Computed properties of MnCoB (Cm)

MnCoB was built from FeCoB (Cm; itself made from Co2B by substitution) by replacing Fe by Mn.

The geometry is from PBEsol (VASP, 520 eV cutoff) under symmetry constraints. Single-point runs followed with LAK (VASP). Values from the machine-learned potential SevenNet-0 follow a separate relaxation.

Computing times, on virtual CPUs of a shared server
Method | k-points | One run
PBEsol (VASP) | 9×9×5 | 2.8 min on 16 CPUs
LAK (VASP) | 9×9×5 | 21 min on 16 CPUs
SevenNet-0 | n/a | under 1 s on 1 CPU
One run is the wall time to compute the 12-atom cell from scratch, at fixed geometry with those k-points, plus any analysis of its bands, orbitals and charges, which differs between methods.

The formation energy's elemental references include antiferromagnetic fcc Mn. Bulk MnCoB was computed with parallel spins. At its relaxed geometry under PBEsol, one antiparallel start ends about 20 meV per magnetic atom higher, and no other order was tried.

The crystal is monoclinic (Cm). Its primitive cell in POSCAR format:
MnCoB
1.0
2.055 3.5598 0.0008
-2.055 3.5598 0.0008
0 0.0131 7.002
B Mn Co
4 4 4
Direct
0.7528 0.2493 0.9978
0.2493 0.7528 0.9978
0.2502 0.7505 0.5006
0.7505 0.2502 0.5006
0.7495 0.7495 0.0867
0.4121 0.4121 0.248
0.2509 0.2509 0.9082
0.2513 0.2513 0.5933
0.7489 0.7489 0.4155
0.0845 0.0845 0.2519
0.9141 0.9141 0.7502
0.5859 0.5859 0.7493

At 0 K, SevenNet-0 finds no imaginary vibration in a supercell of 48 atoms.

Property | PBEsol | SevenNet-0 | LAK
Formation energy (eV/atom) | −0.372 | −0.337 | n/a
Spin moment per atom (μB) | 0.68 | n/a | 1.38
Volume per atom (Å³) | 8.54 | 8.93 | n/a
Bulk modulus (GPa) | n/a | 208 | n/a

It has no band gap in PBEsol, and the states at the Fermi level are mainly Mn d and Co d. PBEsol in the program GPAW has no result, as it didn't converge within the allowed steps. RPBE in the program GPAW has no result, as it didn't converge within the allowed steps.